Relaxed structures: Sr3SnO

In Sr3SnO, one O atom in 7 was replaced by F, P or S. All runs used one cell of 35 atoms, in which the atoms and the lattice relaxed.

Sr3SnO (Pm-3m), relaxed in r2SCAN+D3(BJ)-ATM:
{"group": "Pm-3m", "cell": {"a": 5.124}, "sites": [["O", "1b", 0.5, 0.5, 0.5], ["Sn", "1a", 0, 0, 0], ["Sr", "3c", 0, 0.5, 0.5]]}

Sr3SnO (Pm-3m), relaxed in HISS+SOC:
{"group": "Pm-3m", "cell": {"a": 5.132}, "sites": [["O", "1b", 0.5, 0.5, 0.5], ["Sn", "1a", 0, 0, 0], ["Sr", "3c", 0, 0.5, 0.5]]}

F substituting for O in Sr3SnO (Pm-3m), 1 in 7, relaxed in r2SCAN:
{"group": "R-3", "cell": {"a": 19.294, "c": 8.932}, "sites": [["F", "3a", 0, 0, 0], ["O", "18f", 0.0471, 0.8093, 0.6672], ["Sn", "3b", 0, 0, 0.5], ["Sn", "18f", 0.0472, 0.8108, 0.1656], ["Sr", "9d", 0, 0.5, 0.5], ["Sr", "18f", 0.0228, 0.4036, 0.8329], ["Sr", "18f", 0.0242, 0.9008, 0.8267], ["Sr", "18f", 0.0724, 0.2156, 0.4994]]}

F substituting for O in Sr3SnO (Pm-3m), 1 in 7, relaxed in PBEsol:
{"group": "R-3", "cell": {"a": 19.092, "c": 8.837}, "sites": [["F", "3a", 0, 0, 0], ["O", "18f", 0.0472, 0.8094, 0.6673], ["Sn", "3b", 0, 0, 0.5], ["Sn", "18f", 0.0473, 0.8107, 0.1657], ["Sr", "9d", 0, 0.5, 0.5], ["Sr", "18f", 0.0228, 0.4036, 0.8329], ["Sr", "18f", 0.0242, 0.901, 0.827], ["Sr", "18f", 0.0723, 0.2155, 0.4995]]}

F substituting for O in Sr3SnO (Pm-3m), 1 in 7, relaxed in r2SCAN+D3(BJ)-ATM:
{"group": "R-3", "cell": {"a": 19.205, "c": 8.891}, "sites": [["F", "3a", 0, 0, 0], ["O", "18f", 0.0471, 0.8093, 0.6672], ["Sn", "3b", 0, 0, 0.5], ["Sn", "18f", 0.0472, 0.8108, 0.1656], ["Sr", "9d", 0, 0.5, 0.5], ["Sr", "18f", 0.0228, 0.4036, 0.833], ["Sr", "18f", 0.0242, 0.901, 0.8269], ["Sr", "18f", 0.0724, 0.2155, 0.4995]]}

F substituting for O in Sr3SnO (Pm-3m), 1 in 7, relaxed in HSE06:
{"group": "R-3", "cell": {"a": 19.301, "c": 8.936}, "sites": [["F", "3a", 0, 0, 0], ["O", "18f", 0.0472, 0.8094, 0.6672], ["Sn", "3b", 0, 0, 0.5], ["Sn", "18f", 0.0472, 0.8107, 0.1659], ["Sr", "9d", 0, 0.5, 0.5], ["Sr", "18f", 0.0226, 0.4036, 0.8331], ["Sr", "18f", 0.0243, 0.9005, 0.8265], ["Sr", "18f", 0.0724, 0.2156, 0.4996]]}

P substituting for O in Sr3SnO (Pm-3m), 1 in 7, relaxed in r2SCAN:
{"group": "R-3", "cell": {"a": 19.566, "c": 9.059}, "sites": [["O", "18f", 0.0495, 0.8072, 0.6608], ["P", "3a", 0, 0, 0], ["Sn", "3b", 0, 0, 0.5], ["Sn", "18f", 0.0481, 0.8073, 0.1684], ["Sr", "9d", 0, 0.5, 0.5], ["Sr", "18f", 0.0225, 0.403, 0.8339], ["Sr", "18f", 0.0248, 0.8985, 0.8219], ["Sr", "18f", 0.0724, 0.2168, 0.4996]]}

P substituting for O in Sr3SnO (Pm-3m), 1 in 7, relaxed in PBEsol:
{"group": "R-3", "cell": {"a": 19.358, "c": 8.965}, "sites": [["O", "18f", 0.0495, 0.8071, 0.6603], ["P", "3a", 0, 0, 0], ["Sn", "3b", 0, 0, 0.5], ["Sn", "18f", 0.048, 0.8077, 0.1681], ["Sr", "9d", 0, 0.5, 0.5], ["Sr", "18f", 0.0226, 0.403, 0.8342], ["Sr", "18f", 0.0248, 0.8984, 0.8216], ["Sr", "18f", 0.0724, 0.2169, 0.4996]]}

P substituting for O in Sr3SnO (Pm-3m), 1 in 7, relaxed in r2SCAN+D3(BJ)-ATM:
{"group": "R-3", "cell": {"a": 19.475, "c": 9.018}, "sites": [["O", "18f", 0.0495, 0.8071, 0.6605], ["P", "3a", 0, 0, 0], ["Sn", "3b", 0, 0, 0.5], ["Sn", "18f", 0.048, 0.8074, 0.1683], ["Sr", "9d", 0, 0.5, 0.5], ["Sr", "18f", 0.0227, 0.4031, 0.8342], ["Sr", "18f", 0.0248, 0.8984, 0.8218], ["Sr", "18f", 0.0723, 0.2168, 0.4996]]}

P substituting for O in Sr3SnO (Pm-3m), 1 in 7, relaxed in HSE06:
{"group": "R-3", "cell": {"a": 19.573, "c": 9.052}, "sites": [["O", "18f", 0.0495, 0.8074, 0.6611], ["P", "3a", 0, 0, 0], ["Sn", "3b", 0, 0, 0.5], ["Sn", "18f", 0.0481, 0.8074, 0.1685], ["Sr", "9d", 0, 0.5, 0.5], ["Sr", "18f", 0.0223, 0.403, 0.8334], ["Sr", "18f", 0.0247, 0.8984, 0.8222], ["Sr", "18f", 0.0724, 0.2168, 0.4996]]}

S substituting for O in Sr3SnO (Pm-3m), 1 in 7, relaxed in r2SCAN:
{"group": "R-3", "cell": {"a": 19.511, "c": 9.033}, "sites": [["O", "18f", 0.0486, 0.8076, 0.6626], ["S", "3a", 0, 0, 0], ["Sn", "3b", 0, 0, 0.5], ["Sn", "18f", 0.0478, 0.8086, 0.1674], ["Sr", "9d", 0, 0.5, 0.5], ["Sr", "18f", 0.0222, 0.4027, 0.8335], ["Sr", "18f", 0.0246, 0.8979, 0.8207], ["Sr", "18f", 0.0728, 0.217, 0.4994]]}

S substituting for O in Sr3SnO (Pm-3m), 1 in 7, relaxed in PBEsol:
{"group": "R-3", "cell": {"a": 19.301, "c": 8.935}, "sites": [["O", "18f", 0.0486, 0.8074, 0.6622], ["S", "3a", 0, 0, 0], ["Sn", "3b", 0, 0, 0.5], ["Sn", "18f", 0.0477, 0.8089, 0.1671], ["Sr", "9d", 0, 0.5, 0.5], ["Sr", "18f", 0.0223, 0.4027, 0.8338], ["Sr", "18f", 0.0246, 0.8979, 0.8208], ["Sr", "18f", 0.0728, 0.217, 0.4995]]}

S substituting for O in Sr3SnO (Pm-3m), 1 in 7, relaxed in r2SCAN+D3(BJ)-ATM:
{"group": "R-3", "cell": {"a": 19.422, "c": 8.992}, "sites": [["O", "18f", 0.0487, 0.8075, 0.6623], ["S", "3a", 0, 0, 0], ["Sn", "3b", 0, 0, 0.5], ["Sn", "18f", 0.0477, 0.8087, 0.1673], ["Sr", "9d", 0, 0.5, 0.5], ["Sr", "18f", 0.0223, 0.4028, 0.8338], ["Sr", "18f", 0.0247, 0.8979, 0.8207], ["Sr", "18f", 0.0728, 0.217, 0.4995]]}

S substituting for O in Sr3SnO (Pm-3m), 1 in 7, relaxed in HSE06:
{"group": "R-3", "cell": {"a": 19.508, "c": 9.032}, "sites": [["O", "18f", 0.0486, 0.8078, 0.6629], ["S", "3a", 0, 0, 0], ["Sn", "3b", 0, 0, 0.5], ["Sn", "18f", 0.0478, 0.8087, 0.1674], ["Sr", "9d", 0, 0.5, 0.5], ["Sr", "18f", 0.0221, 0.4027, 0.833], ["Sr", "18f", 0.0247, 0.898, 0.8208], ["Sr", "18f", 0.0728, 0.217, 0.4993]]}

S substituting for O in Sr3SnO (Pm-3m), 1 in 7, relaxed in HISS+SOC:
{"group": "R-3", "cell": {"a": 19.456, "c": 9.009}, "sites": [["O", "18f", 0.0486, 0.8077, 0.6627], ["S", "3a", 0, 0, 0], ["Sn", "3b", 0, 0, 0.5], ["Sn", "18f", 0.0478, 0.8086, 0.1674], ["Sr", "9d", 0, 0.5, 0.5], ["Sr", "18f", 0.0221, 0.4027, 0.8333], ["Sr", "18f", 0.0247, 0.8979, 0.8206], ["Sr", "18f", 0.0728, 0.217, 0.4994]]}
